Relaxed structures: ZrHgSe2

In ZrHgSe2, every Se atom was replaced by S or Te. Each began in the structure of ZrHgSe2, and the atoms and the lattice relaxed within its symmetry.

ZrHgSe2 (R-3m), relaxed in PBEsol (VASP):
{"group": "R-3m", "cell": {"a": 3.692, "c": 25.769}, "sites": [["Hg", "3a", 0, 0, 0], ["Se", "6c", 0, 0, 0.2295], ["Zr", "3b", 0, 0, 0.5]]}

ZrHgSe2 (R-3m), relaxed in AM05 (SIESTA):
{"group": "R-3m", "cell": {"a": 3.713, "c": 25.595}, "sites": [["Hg", "3a", 0, 0, 0], ["Se", "6c", 0, 0, 0.2302], ["Zr", "3b", 0, 0, 0.5]]}

ZrHgS2 (R-3m), relaxed in PBEsol (VASP) (doubtful: two programs disagree under PBEsol):
{"group": "R-3m", "cell": {"a": 3.581, "c": 25.436}, "sites": [["Hg", "3a", 0, 0, 0], ["S", "6c", 0, 0, 0.2252], ["Zr", "3b", 0, 0, 0.5]]}

ZrHgS2 (R-3m), relaxed in AM05 (SIESTA):
{"group": "R-3m", "cell": {"a": 3.574, "c": 24.728}, "sites": [["Hg", "3a", 0, 0, 0], ["S", "6c", 0, 0, 0.2275], ["Zr", "3b", 0, 0, 0.5]]}

ZrHgTe2 (R-3m), relaxed in PBEsol (VASP):
{"group": "R-3m", "cell": {"a": 3.881, "c": 26.028}, "sites": [["Hg", "3a", 0, 0, 0], ["Te", "6c", 0, 0, 0.2365], ["Zr", "3b", 0, 0, 0.5]]}

ZrHgTe2 (R-3m), relaxed in AM05 (SIESTA) (doubtful: it relaxed to a cell whose proportions differ from the given one's by over 8%):
{"group": "R-3m", "cell": {"a": 3.892, "c": 25.646}, "sites": [["Hg", "3a", 0, 0, 0], ["Te", "6c", 0, 0, 0.238], ["Zr", "3b", 0, 0, 0.5]]}

ZrHgTe2 (R-3m), held on the lattice of ZrHgSe2, relaxed in r2SCAN (VASP):
{"group": "R-3m", "cell": {"a": 3.782, "c": 27.56}, "sites": [["Hg", "3a", 0, 0, 0], ["Te", "6c", 0, 0, 0.2343], ["Zr", "3b", 0, 0, 0.5]]}

ZrHgTe2 (R-3m), held on the lattice of ZrHgSe2, relaxed in PBEsol (VASP):
{"group": "R-3m", "cell": {"a": 3.692, "c": 25.737}, "sites": [["Hg", "3a", 0, 0, 0], ["Te", "6c", 0, 0, 0.24], ["Zr", "3b", 0, 0, 0.5]]}

ZrHgTe2 (R-3m), held on the lattice of ZrHgSe2, relaxed in AM05 (SIESTA):
{"group": "R-3m", "cell": {"a": 3.713, "c": 25.519}, "sites": [["Hg", "3a", 0, 0, 0], ["Te", "6c", 0, 0, 0.2409], ["Zr", "3b", 0, 0, 0.5]]}
